Relaxed structures: PbTiO3

In PbTiO3, every Ti atom was replaced by Zr, Sn or Hf. Each began in the structure of PbTiO3, and the atoms and the lattice relaxed within its symmetry.

PbHfO3 (Pm-3m), unstable to distortion according to a learned potential, relaxed in PBE (CP2K):
{"group": "Pm-3m", "cell": {"a": 4.135}, "sites": [["Hf", "1b", 0.5, 0.5, 0.5], ["O", "3c", 0, 0.5, 0.5], ["Pb", "1a", 0, 0, 0]]}
